Relaxed structures: TiBr4

Biaxial strain was applied to TiBr4 in the (001) plane. Positive strain is tensile. The atoms and the rest of the lattice relaxed, so that the only stress is the imposed one.

TiBr4 (C2/c), relaxed in r2SCAN+D3(BJ) (VASP):
{"group": "C2/c", "cell": {"a": 12.279, "b": 7.539, "c": 6.319, "beta": 90.53}, "sites": [["Br", "8f", 0.1151, 0.3893, 0.9274], ["Br", "8f", 0.1244, 0.1371, 0.3979], ["Ti", "4e", 0, 0.3388, 0.25]]}

TiBr4 (C2/c), -2.4% biaxial strain in the (001) plane, relaxed in r2SCAN+D3(BJ) (VASP):
{"group": "C2/c", "cell": {"a": 11.984, "b": 7.358, "c": 6.384, "beta": 90.37}, "sites": [["Br", "8f", 0.1168, 0.3855, 0.9267], ["Br", "8f", 0.1273, 0.1318, 0.3947], ["Ti", "4e", 0, 0.3385, 0.25]]}

TiBr4 (C2/c), -2.4% biaxial strain in the (001) plane, relaxed in PBE+D3(BJ) (VASP):
{"group": "C2/c", "cell": {"a": 11.964, "b": 7.346, "c": 6.362, "beta": 90.33}, "sites": [["Br", "8f", 0.1172, 0.3848, 0.4251], ["Br", "8f", 0.1281, 0.1307, 0.8961], ["Ti", "4e", 0, 0.3374, 0.75]]}

TiBr4 (C2/c), -1.2% biaxial strain in the (001) plane, relaxed in r2SCAN+D3(BJ) (VASP):
{"group": "C2/c", "cell": {"a": 12.132, "b": 7.449, "c": 6.349, "beta": 90.46}, "sites": [["Br", "8f", 0.116, 0.3874, 0.9271], ["Br", "8f", 0.1258, 0.1344, 0.3965], ["Ti", "4e", 0, 0.3385, 0.25]]}

TiBr4 (C2/c), -1.2% biaxial strain in the (001) plane, relaxed in PBE+D3(BJ) (VASP):
{"group": "C2/c", "cell": {"a": 12.111, "b": 7.437, "c": 6.327, "beta": 90.44}, "sites": [["Br", "8f", 0.1164, 0.3868, 0.4256], ["Br", "8f", 0.1266, 0.1332, 0.898], ["Ti", "4e", 0, 0.3375, 0.75]]}

TiBr4 (C2/c), +1.2% biaxial strain in the (001) plane, relaxed in r2SCAN+D3(BJ) (VASP):
{"group": "C2/c", "cell": {"a": 12.426, "b": 7.63, "c": 6.294, "beta": 90.6}, "sites": [["Br", "8f", 0.1141, 0.3911, 0.9277], ["Br", "8f", 0.123, 0.1399, 0.399], ["Ti", "4e", 0, 0.3392, 0.25]]}

TiBr4 (C2/c), +1.2% biaxial strain in the (001) plane, relaxed in PBE+D3(BJ) (VASP):
{"group": "C2/c", "cell": {"a": 12.405, "b": 7.617, "c": 6.271, "beta": 90.66}, "sites": [["Br", "8f", 0.1146, 0.3905, 0.4267], ["Br", "8f", 0.1236, 0.1386, 0.9012], ["Ti", "4e", 0, 0.3381, 0.75]]}

TiBr4 (C2/c), +2.4% biaxial strain in the (001) plane, relaxed in r2SCAN+D3(BJ) (VASP):
{"group": "C2/c", "cell": {"a": 12.574, "b": 7.72, "c": 6.273, "beta": 90.65}, "sites": [["Br", "8f", 0.1131, 0.3927, 0.928], ["Br", "8f", 0.1215, 0.1428, 0.4001], ["Ti", "4e", 0, 0.3398, 0.25]]}

TiBr4 (C2/c), +2.4% biaxial strain in the (001) plane, relaxed in PBE+D3(BJ) (VASP):
{"group": "C2/c", "cell": {"a": 12.552, "b": 7.708, "c": 6.25, "beta": 90.71}, "sites": [["Br", "8f", 0.1136, 0.3923, 0.9271], ["Br", "8f", 0.1222, 0.1415, 0.4021], ["Ti", "4e", 0, 0.3386, 0.25]]}

TiBr4 (C2/c), +2.4% biaxial strain in the (001) plane, other dimensions held, relaxed in r2SCAN+D3(BJ) (VASP):
{"group": "C2/c", "cell": {"a": 12.574, "b": 7.72, "c": 6.319, "beta": 90.55}, "sites": [["Br", "8f", 0.1127, 0.3926, 0.4285], ["Br", "8f", 0.1218, 0.1433, 0.8977], ["Ti", "4e", 0, 0.3404, 0.75]]}

TiBr4 (C2/c), +2.4% biaxial strain in the (001) plane, other dimensions held, relaxed in PBE+D3(BJ) (VASP):
{"group": "C2/c", "cell": {"a": 12.552, "b": 7.708, "c": 6.297, "beta": 90.56}, "sites": [["Br", "8f", 0.1132, 0.3922, 0.9274], ["Br", "8f", 0.1225, 0.1419, 0.3996], ["Ti", "4e", 0, 0.3391, 0.25]]}
